Crystal record: SnHfO3 (R3m)

This crystal was modelled from PbHfO3 (R3m) by replacing Pb by Sn.

How was it computed?
VASP relaxed the cell in r2SCAN, with PBE PAW potentials (O, Sn_d, Hf_pv), a 520 eV cutoff, Gaussian smearing of 0.02 eV. That geometry also served for the hybrid HSE06 (VASP).

Computing times, on virtual CPUs of a shared Intel Xeon server
Method | k-points | One run
r2SCAN (VASP) | 6×6×6 | 55 s on 1 CPU
v2-sregTM (VASP) | 6×6×6 | 44 s on 1 CPU
LAK (VASP) | 6×6×6 | 71 s on 1 CPU
HSE06 (VASP) | 3×3×3 | 3.1 min on 1 CPU
One run is the wall time to compute the 5-atom cell from scratch, at fixed geometry with those k-points, plus any analysis of its bands, orbitals and charges, which differs between methods.

A mobility here is the drift mobility that phonons alone allow, with no impurities, defects or alloy disorder; a Hall mobility can be 0.6 to 2 times that. It is from the Boltzmann equation at the r2SCAN geometry, with bands fitted to a separate HSE06 run and spin–orbit coupling added. The phonons and couplings are PBEsol's, as the program for them takes no meta-GGA. The phonons are adjusted to match the speeds of sound and zone-centre vibrations of r2SCAN (VASP), and PBEsol's permittivity is lowered by a rule tuned to measured ones. In tests with r2SCAN the mobility was 0.7 to 1.2 times the highest measured one for the purest crystals (Si, Ge, GaAs and InP). Across 33 crystals this ratio was typically 1.3, as it was with PBEsol, and between 0.8 and 5 in four cases out of five. A change of under about 10% can be numerical.

Where are the atoms?
The crystal is trigonal (R3m). Its primitive cell in fractional coordinates:
a, b, c = 4.143, 4.143, 4.143 Å; α, β, γ = 89.78°, 89.78°, 89.78°
O 0.3997 0.9363 0.3997
O 0.3997 0.3997 0.9363
O 0.9363 0.3997 0.3997
Hf 0.4561 0.4561 0.4561
Sn 0.0251 0.0251 0.0251

What does the calculation predict?
Method | Band gap (eV) | Formation energy (eV/atom) | Volume per atom (Å³) | Electron mobility at 300 K (mean over directions), in cm²/(V s)
r2SCAN | 3.14 | −2.787 | 14.22 | 98.5
HSE06 | 3.69 | n/a | n/a | n/a

In r2SCAN the gap is direct; the valence edge is mainly O p and Sn s; the conduction edge is mainly Sn p.

What is known of its stability?
At 0 K, r2SCAN finds no imaginary vibration at the zone centre.